Computed properties of MoW3Te8 (P-1)

This crystal was built from MoTe2 (P21/m) by replacing 75% of the Mo by W in an ordered pattern, then rearranging the Mo and W atoms into a pattern of space group P-1.

Our DFT code relaxed the cell in r2SCAN+D3(BJ), with our DFT code's soft PAW datasets, plane waves to 500 eV, Gaussian smearing of 0.1 eV. That geometry also served for the hybrid HSE06+D3(BJ) (our DFT code). A copy was also relaxed with rVV10 (our DFT code).

Computing times, on virtual CPUs of a shared AMD EPYC server
Method | k-points | One run
r2SCAN+D3(BJ) (our DFT code) | 5×5×5 | 2 min on 12 CPUs
r2SCAN+D3(BJ) (VASP) | 5×5×5 | not given
rVV10 (our DFT code) | 5×5×5 | 2.3 min on 6 CPUs
r2SCAN+D3(BJ)-ATM (our DFT code) | 5×5×5 | 2.5 min on 8 CPUs
HSE06+D3(BJ) (our DFT code) | 5×5×5 | 5.2 min on 16 CPUs
HSE12s (our DFT code) | 5×5×5 | 5.3 min on 16 CPUs
One run is the wall time to compute the 24-atom cell from scratch, at fixed geometry with those k-points, plus any analysis of its bands, orbitals and charges, which differs between methods.

HSE06+D3(BJ) tends to make a metal's bands too wide and its moments too large, so a GGA is often nearer to measurement. The density of states is a broadened average over interpolated bands, and can be 20% or more from the value at the Fermi level itself.

The crystal is triclinic, P-1 (No. 2), with a = 6.996 Å, b = 7.189 Å, c = 14.646 Å, α = 83.0°, β = 76.2°, γ = 60.9°. Its sites are Mo 2i (0.033, 0.679, 0.5075); W 2i (0.469, 0.321, 0.4926), 2i (0.460, 0.822, 0.0076), 2i (0.040, 0.178, 0.9924); Te 2i (0.112, 0.425, 0.1020), 2i (0.612, 0.425, 0.1020), 2i (0.093, 0.918, 0.1460), 2i (0.407, 0.081, 0.8539), 2i (0.789, 0.071, 0.6020), 2i (0.288, 0.072, 0.6020), 2i (0.264, 0.576, 0.6457), 2i (0.236, 0.422, 0.3552).

Property | Method and value
Formation energy (eV/atom) | r2SCAN+D3(BJ) gives −0.157, rVV10 gives −0.048
Volume per atom (Å³) | r2SCAN+D3(BJ) gives 26.04, rVV10 gives 27.01
Density of states within 0.4 eV of E_F (states/eV per atom) | r2SCAN+D3(BJ) gives 0.24, HSE06+D3(BJ) gives 0.16, rVV10 gives 0.31

It has no band gap in r2SCAN+D3(BJ), and the states at the Fermi level are mainly Te p and W d. It has none in HSE06+D3(BJ) or HSE12s either.